Relaxed structures: GeSiO4

In GeSiO4, a fraction x of the Ge atoms was replaced by Sn. Every composition used one cell of 12 atoms with 2 of these sites, and the atoms and the lattice relaxed.

SnGeSi2O8 (P1), relaxed in PBEsol (VASP):
12
Lattice="5.1209 0.0023 -0.0001 0.0032 7.3284 0.0201 -0.0003 0.0145 5.217" pbc="T T T"
Sn 0.019 0.944 0.246
O 2.166 3.871 0.925
O 4.734 0.537 2.115
Si 2.504 4.567 2.347
O 4.081 4.98 2.362
O 1.609 5.919 2.516
Ge 5.066 6.313 2.89
O 2.175 3.513 3.536
O 4.8 6.579 4.601
O 4.215 2.596 4.981
Si 2.605 2.863 4.959
O 1.891 1.407 5.161
